Relaxed structures: Ba2FeMoO6

In Ba2FeMoO6, every Ba atom was replaced by Ca or Pb. Each began in the structure of Ba2FeMoO6, and the atoms and the lattice relaxed within its symmetry.

Ba2FeMoO6 (Fm-3m), spin-polarized, relaxed in mBEEF (VASP):
{"group": "Fm-3m", "cell": {"a": 8.09}, "sites": [["Ba", "8c", 0.25, 0.25, 0.25], ["Fe", "4a", 0, 0, 0], ["Mo", "4b", 0, 0, 0.5], ["O", "24e", 0, 0, 0.2592]]}

Ca2FeMoO6 (Fm-3m), spin-polarized, unstable to distortion according to a learned potential, relaxed in r2SCAN (VASP):
{"group": "Fm-3m", "cell": {"a": 7.791}, "sites": [["Ca", "8c", 0.25, 0.25, 0.25], ["Fe", "4a", 0, 0, 0], ["Mo", "4b", 0, 0, 0.5], ["O", "24e", 0, 0, 0.2535]]}

Ca2FeMoO6 (Fm-3m), spin-polarized, unstable to distortion according to a learned potential, relaxed in PBEsol (GPAW):
{"group": "Fm-3m", "cell": {"a": 7.77}, "sites": [["Ca", "8c", 0.25, 0.25, 0.25], ["Fe", "4a", 0, 0, 0], ["Mo", "4b", 0, 0, 0.5], ["O", "24e", 0, 0, 0.2543]]}

Ca2FeMoO6 (Fm-3m), spin-polarized, unstable to distortion according to a learned potential, relaxed in mBEEF (VASP):
{"group": "Fm-3m", "cell": {"a": 7.801}, "sites": [["Ca", "8c", 0.25, 0.25, 0.25], ["Fe", "4a", 0, 0, 0], ["Mo", "4b", 0, 0, 0.5], ["O", "24e", 0, 0, 0.2545]]}

Pb2FeMoO6 (Fm-3m), spin-polarized, unstable to distortion according to a learned potential, relaxed in PBEsol (GPAW):
{"group": "Fm-3m", "cell": {"a": 7.916}, "sites": [["Fe", "4a", 0, 0, 0], ["Mo", "4b", 0, 0, 0.5], ["O", "24e", 0, 0, 0.2561], ["Pb", "8c", 0.25, 0.25, 0.25]]}

Pb2FeMoO6 (Fm-3m), spin-polarized, unstable to distortion according to a learned potential, relaxed in mBEEF (VASP):
{"group": "Fm-3m", "cell": {"a": 7.963}, "sites": [["Fe", "4a", 0, 0, 0], ["Mo", "4b", 0, 0, 0.5], ["O", "24e", 0, 0, 0.2567], ["Pb", "8c", 0.25, 0.25, 0.25]]}

Pb2FeMoO6 (Fm-3m), held on the lattice of Ba2FeMoO6, spin-polarized, relaxed in r2SCAN (VASP):
{"group": "Fm-3m", "cell": {"a": 8.068}, "sites": [["Fe", "4a", 0, 0, 0], ["Mo", "4b", 0, 0, 0.5], ["O", "24e", 0, 0, 0.2571], ["Pb", "8c", 0.25, 0.25, 0.25]]}

Pb2FeMoO6 (Fm-3m), held on the lattice of Ba2FeMoO6, spin-polarized, relaxed in PBEsol (GPAW):
{"group": "Fm-3m", "cell": {"a": 8.035}, "sites": [["Fe", "4a", 0, 0, 0], ["Mo", "4b", 0, 0, 0.5], ["O", "24e", 0, 0, 0.2576], ["Pb", "8c", 0.25, 0.25, 0.25]]}

Pb2FeMoO6 (Fm-3m), held on the lattice of Ba2FeMoO6, spin-polarized, relaxed in mBEEF (VASP):
{"group": "Fm-3m", "cell": {"a": 8.09}, "sites": [["Fe", "4a", 0, 0, 0], ["Mo", "4b", 0, 0, 0.5], ["O", "24e", 0, 0, 0.2586], ["Pb", "8c", 0.25, 0.25, 0.25]]}
